Relaxed structures: Pt2CuGa3

One point defect at a time was put into Pt2CuGa3: Cu-on-Ga antisite; Pt vacancy. The perfect cell has 24 atoms. Its lattice was held, and the atoms relaxed.

Pt2CuGa3 (R-3c), relaxed in r2SCAN (VASP):
{"group": "R-3c", "cell": {"a": 6.618, "c": 15.713}, "sites": [["Cu", "6b", 0, 0, 0], ["Ga", "18e", 0, 0.3268, 0.75], ["Pt", "12c", 0, 0, 0.1612]]}

Pt2CuGa3 (R-3c), relaxed in PBEsol (GPAW):
{"group": "R-3c", "cell": {"a": 6.61, "c": 15.644}, "sites": [["Cu", "6b", 0, 0, 0], ["Ga", "18e", 0, 0.3278, 0.75], ["Pt", "12c", 0, 0, 0.1617]]}

A neutral Cu-on-Ga antisite in Pt2CuGa3 (R-3c), 24-atom cell, relaxed in r2SCAN (VASP):
{"group": "C2", "cell": {"a": 11.463, "b": 6.618, "c": 11.151, "beta": 110.04}, "sites": [["Cu", "2b", 0, 0.9538, 0.5], ["Cu", "4c", 0.1217, 0.1226, 0.3775], ["Cu", "4c", 0.1255, 0.6274, 0.8742], ["Ga", "2a", 0, 0.451, 0], ["Ga", "4c", 0.0862, 0.7878, 0.2511], ["Ga", "4c", 0.0866, 0.2885, 0.7474], ["Ga", "4c", 0.1627, 0.961, 0.0016], ["Ga", "4c", 0.1646, 0.4627, 0.5003], ["Ga", "4c", 0.2486, 0.7983, 0.7441], ["Pt", "4c", 0.044, 0.6224, 0.6326], ["Pt", "4c", 0.0443, 0.1255, 0.1348], ["Pt", "4c", 0.2063, 0.6221, 0.1157], ["Pt", "4c", 0.2084, 0.1292, 0.6181]]}

A neutral Cu-on-Ga antisite in Pt2CuGa3 (R-3c), 24-atom cell, relaxed in PBEsol (GPAW):
{"group": "C2", "cell": {"a": 11.448, "b": 6.61, "c": 11.105, "beta": 110.1}, "sites": [["Cu", "2b", 0, 0.9546, 0.5], ["Cu", "4c", 0.1209, 0.1219, 0.3774], ["Cu", "4c", 0.1256, 0.6278, 0.8742], ["Ga", "2a", 0, 0.4526, 0], ["Ga", "4c", 0.0863, 0.2904, 0.7475], ["Ga", "4c", 0.0863, 0.788, 0.2506], ["Ga", "4c", 0.1632, 0.9603, 0.0022], ["Ga", "4c", 0.1652, 0.4621, 0.5006], ["Ga", "4c", 0.2492, 0.7964, 0.7441], ["Pt", "4c", 0.0434, 0.6242, 0.6316], ["Pt", "4c", 0.0436, 0.1258, 0.1339], ["Pt", "4c", 0.207, 0.6214, 0.1166], ["Pt", "4c", 0.2077, 0.1281, 0.6184]]}

A neutral Pt vacancy in Pt2CuGa3 (R-3c), 24-atom cell, relaxed in r2SCAN (VASP):
23
Lattice="3.3092 5.7317 0 3.3092 -5.7317 0 -3.3092 1.9106 -10.4756" pbc="T T T"
Pt 0 0 -10.384
Cu 3.309 1.911 -10.383
Ga 1.129 -1.966 -9.136
Ga 1.139 1.961 -9.136
Ga 1.042 5.737 -9.136
Cu 0 0 -7.863
Pt 0 3.821 -7.767
Ga 2.275 0.104 -6.622
Ga -1.228 1.919 -6.622
Ga 2.262 3.709 -6.622
Pt 0 0 -5.346
Pt 3.309 1.911 -5.193
Cu 0 3.821 -5.248
Ga 1.073 -1.875 -3.935
Ga 4.458 0.009 -3.935
Ga 1.088 1.867 -3.935
Pt 3.309 -1.911 -2.713
Cu 3.309 1.911 -2.611
Pt 0 0 -2.532
Ga 2.244 -3.794 -1.268
Ga 2.211 -0.046 -1.268
Ga 2.164 3.84 -1.268
Pt 3.309 1.911 -0.087

A neutral Pt vacancy in Pt2CuGa3 (R-3c), 24-atom cell, relaxed in PBEsol (GPAW):
23
Lattice="3.3048 5.7241 0 3.3048 -5.7241 0 -3.3048 1.908 -10.4293" pbc="T T T"
Cu 3.305 1.908 -10.352
Pt 0 0 -10.341
Ga 1.11 -1.975 -9.081
Ga 1.156 1.948 -9.081
Ga 1.04 5.751 -9.081
Cu 0 0 -7.83
Pt 0 3.816 -7.739
Ga 2.27 0.112 -6.605
Ga -1.231 1.91 -6.605
Ga 2.267 3.703 -6.605
Pt 0 0 -5.32
Pt 3.305 1.908 -5.167
Cu 0 3.816 -5.229
Ga 1.078 -1.875 -3.921
Ga 4.447 0.004 -3.921
Ga 1.085 1.871 -3.921
Pt 3.305 -1.908 -2.691
Cu 3.305 1.908 -2.594
Pt 0 0 -2.531
Ga 2.233 -3.793 -1.263
Ga 2.209 -0.037 -1.263
Ga 2.168 3.83 -1.263
Pt 3.305 1.908 -0.066
